Crystal record: ScTi3Ni8 (R3m)

ScTi3Ni8 was modelled from ScZr3Co8 (R3m) by replacing Zr by Ti, then replacing Co by Ni.

How was it computed?
Structure relaxed by r2SCAN in our DFT code. Also run on that structure: the hybrid HSE06 (our DFT code). Relaxed separately: PBEsol (our DFT code).

Computing times, on virtual CPUs of a shared AMD EPYC server
Method | k-points | One run
r2SCAN (our DFT code) | 8×8×8 | 2.7 min on 1 CPU
r2SCAN (VASP) | 8×8×8 | not given
PBEsol (our DFT code) | 8×8×8 | 1.8 min on 1 CPU
r2SCAN (our DFT code, second run) | 8×8×8 | 91 s on 1 CPU
HSE06 (our DFT code) | 8×8×8 | 1.7 min on 16 CPUs
One run is the wall time to compute the 12-atom cell from scratch, at fixed geometry with those k-points, plus any analysis of its bands, orbitals and charges, which differs between methods.

The properties listed below are for a state with no moment on Ni. HSE06 tends to make a metal's bands too wide and its moments too large, so a GGA is often nearer to measurement. The density of states is a broadened average over interpolated bands, and can be 20% or more from the value at the Fermi level itself.

What does the calculation predict?
Formation energy (eV/atom): r2SCAN gives −0.379, PBEsol gives −0.417
Volume per atom (Å³): r2SCAN gives 12.54, PBEsol gives 12.38
Density of states within 0.4 eV of E_F (states/eV per atom): r2SCAN gives 1.06, HSE06 gives 0.63, PBEsol gives 1.16

It has no band gap in r2SCAN, and the states at the Fermi level are mainly Ni d and Ti d. It has none in HSE06 either.

What is known of its stability?
At 0 K, the machine-learned potential SevenNet-l3i5 finds no imaginary vibration in a supercell of 48 atoms.

Where are the atoms?
{"space_group": "R3m (No. 160, hexagonal axes)", "abc_angstrom": [4.736, 4.736, 23.249], "angles": [90, 90, 120], "sites": [["Sc", "3a", 0, 0, 0.9967], ["Ni", "3a", 0, 0, 0.6861], ["Ni", "3a", 0, 0, 0.186], ["Ni", "9b", 0.1663, 0.3327, 0.2684], ["Ni", "9b", 0.3335, 0.1667, 0.1036], ["Ti", "3a", 0, 0, 0.8688], ["Ti", "3a", 0, 0, 0.5044], ["Ti", "3a", 0, 0, 0.3814]]}